Relaxed structures: LiNO3

Biaxial strain was applied to LiNO3 in the (0001) plane. Positive strain is tensile. The atoms and the rest of the lattice relaxed, so that the only stress is the imposed one.

LiNO3 (R-3c), relaxed in PBEsol (VASP):
{"group": "R-3c", "cell": {"a": 4.688, "c": 14.889}, "sites": [["Li", "6b", 0, 0, 0], ["N", "6a", 0, 0, 0.25], ["O", "18e", 0, 0.2688, 0.75]]}

LiNO3 (R-3c), relaxed in PBE+D4 (CP2K):
{"group": "R-3c", "cell": {"a": 4.732, "c": 15.26}, "sites": [["Li", "6b", 0, 0, 0], ["N", "6a", 0, 0, 0.25], ["O", "18e", 0, 0.269, 0.25]]}

LiNO3 (R-3c), +0.8% biaxial strain in the (0001) plane, relaxed in PBEsol (VASP):
{"group": "R-3c", "cell": {"a": 4.726, "c": 14.835}, "sites": [["Li", "6b", 0, 0, 0], ["N", "6a", 0, 0, 0.25], ["O", "18e", 0, 0.2668, 0.75]]}

LiNO3 (R-3c), +0.8% biaxial strain in the (0001) plane, relaxed in PBE+D4 (CP2K):
{"group": "R-3c", "cell": {"a": 4.769, "c": 15.205}, "sites": [["Li", "6b", 0, 0, 0], ["N", "6a", 0, 0, 0.25], ["O", "18e", 0, 0.267, 0.75]]}

LiNO3 (R-3c), +1.6% biaxial strain in the (0001) plane, relaxed in PBEsol (VASP):
{"group": "R-3c", "cell": {"a": 4.763, "c": 14.78}, "sites": [["Li", "6b", 0, 0, 0], ["N", "6a", 0, 0, 0.25], ["O", "18e", 0, 0.2648, 0.25]]}

LiNO3 (R-3c), +1.6% biaxial strain in the (0001) plane, relaxed in PBE+D4 (CP2K):
{"group": "R-3c", "cell": {"a": 4.807, "c": 15.153}, "sites": [["Li", "6b", 0, 0, 0], ["N", "6a", 0, 0, 0.25], ["O", "18e", 0, 0.265, 0.25]]}

LiNO3 (R-3c), +2.4% biaxial strain in the (0001) plane, relaxed in PBEsol (VASP):
{"group": "R-3c", "cell": {"a": 4.801, "c": 14.729}, "sites": [["Li", "6b", 0, 0, 0], ["N", "6a", 0, 0, 0.25], ["O", "18e", 0, 0.2629, 0.25]]}

LiNO3 (R-3c), +2.4% biaxial strain in the (0001) plane, relaxed in PBE+D4 (CP2K):
{"group": "R-3c", "cell": {"a": 4.845, "c": 15.102}, "sites": [["Li", "6b", 0, 0, 0], ["N", "6a", 0, 0, 0.25], ["O", "18e", 0, 0.263, 0.25]]}

LiNO3 (R-3c), +2.4% biaxial strain in the (0001) plane, other dimensions held, relaxed in PBEsol (VASP):
{"group": "R-3c", "cell": {"a": 4.801, "c": 14.891}, "sites": [["Li", "6b", 0, 0, 0], ["N", "6a", 0, 0, 0.25], ["O", "18e", 0, 0.2629, 0.25]]}

LiNO3 (R-3c), +2.4% biaxial strain in the (0001) plane, other dimensions held, relaxed in PBE+D4 (CP2K):
{"group": "R-3c", "cell": {"a": 4.845, "c": 15.259}, "sites": [["Li", "6b", 0, 0, 0], ["N", "6a", 0, 0, 0.25], ["O", "18e", 0, 0.2631, 0.25]]}
